Tetragonal NbAg3Zn2 from first principles

NbAg3Zn2 was modelled from NbPd3Zn2 (P4/mmm) by replacing Pd by Ag.

We optimised the atoms and lattice with plane-wave r2SCAN in VASP, keeping the symmetry. For comparison we relaxed it with PBEsol (VASP), the machine-learned potential PET-OMat-S and BEEF-vdW (VASP).

Computing times, on virtual CPUs of a shared Intel Xeon server
Method | k-points | One run
r2SCAN (VASP) | 14×14×4 | 79 s on 12 CPUs
PBEsol (VASP) | 14×14×4 | 2.2 min on 1 CPU
BEEF-vdW (VASP) | 14×14×4 | 98 s on 2 CPUs
PET-OMat-S | n/a | under 1 s on 1 CPU
One run is the wall time to compute the 6-atom cell from scratch, at fixed geometry with those k-points, plus any analysis of its bands, orbitals and charges, which differs between methods.

BEEF-vdW is a GGA with nonlocal correlation for dispersion forces, fitted with surface chemistry in mind. The density of states is a broadened average over interpolated bands, and can be 20% or more from the value at the Fermi level itself.

Property | r2SCAN | PBEsol | PET-OMat-S | BEEF-vdW
Formation energy (eV/atom) | 0.067 | 0.028 | 0.047 | 0.086
Volume per atom (Å³) | 16.14 | 15.71 | 16.67 | 17.11
Bulk modulus (GPa) | n/a | n/a | 104 | n/a
Density of states at E_F (states/eV per atom) | 0.41 | 0.41 | n/a | 0.46

It has no band gap in r2SCAN.

At 0 K, PET-OMat-S finds no imaginary vibration in a supercell of 24 atoms. In r2SCAN it is unstable against its elements.

The crystal is tetragonal (P4/mmm). Its primitive cell in JSON:
{"lattice_angstrom": [[2.83, 0.0, 0.0], [0.0, 2.83, 0.0], [0.0, 0.0, 12.092]], "species": ["Zn", "Zn", "Nb", "Ag", "Ag", "Ag"], "fractional": [[0.0, 0.0, 0.3396], [0.0, 0.0, 0.6604], [0.0, 0.0, 0.0], [0.5, 0.5, 0.5], [0.5, 0.5, 0.1825], [0.5, 0.5, 0.8175]]}